Relaxed structures: Pd4Al3Si

One point defect at a time was put into Pd4Al3Si: Al-on-Si antisite; Pd vacancy (next to 5 Al, 6 Pd and 2 Si). The perfect cell has 32 atoms. Its lattice was held, and the atoms relaxed.

A neutral Al-on-Si antisite in Pd4Al3Si (R3), 32-atom cell, relaxed in PBE (VASP):
{"group": "R3", "cell": {"a": 13.9, "c": 8.361}, "sites": [["Al", "3a", 0, 0, 0.1558], ["Al", "9b", 0.0535, 0.1984, 0.9509], ["Al", "9b", 0.0537, 0.6995, 0.9496], ["Al", "9b", 0.1341, 0.0208, 0.6156], ["Al", "9b", 0.1477, 0.4473, 0.9496], ["Pd", "3a", 0, 0, 0.8514], ["Pd", "9b", 0.0004, 0.5002, 0.8575], ["Pd", "9b", 0.0166, 0.3838, 0.3791], ["Pd", "9b", 0.0172, 0.8829, 0.3825], ["Pd", "9b", 0.0348, 0.8169, 0.7128], ["Pd", "9b", 0.1821, 0.7191, 0.7104], ["Si", "9b", 0.0008, 0.5001, 0.1563]]}

A neutral Pd vacancy (next to 5 Al, 6 Pd and 2 Si) in Pd4Al3Si (R3), 32-atom cell, relaxed in PBE (VASP):
31
Lattice="0 0 8.3612 -6.95 4.0126 -2.7871 -6.95 -4.0126 2.7871" pbc="T T T"
Pd -4.52 0.602 -0.388
Pd -8.714 1.804 -0.368
Al -6.307 2.415 0.459
Pd -6.953 0.005 1.198
Si -10.433 1.994 1.484
Si -3.491 1.996 1.461
Pd -8.716 -2.193 2.409
Pd -11.144 -0.422 2.445
Pd -4.154 -0.438 2.403
Pd -7.917 2.642 2.463
Al -6.306 -1.601 3.212
Al -1.692 0.241 3.218
Al -8.665 0.257 3.207
Al -5.837 1.403 3.198
Pd -6.953 -4.006 3.993
Pd -10.424 1.99 3.969
Pd -7.971 -1.373 5.196
Pd -5.222 -0.191 5.192
Pd -7.645 1.578 5.22
Al -9.888 0.393 5.932
Al -2.824 0.403 5.993
Al -5.191 2.262 5.977
Al -5.863 -2.662 6.065
Pd -10.416 -1.989 6.727
Si -6.951 0.008 7.059
Pd -11.48 0.594 7.944
Pd -7.629 -2.428 7.967
Al -5.205 -1.862 8.742
Al -9.366 -0.643 8.765
Al -2.4 -0.645 8.773
Si -6.888 -3.945 9.814
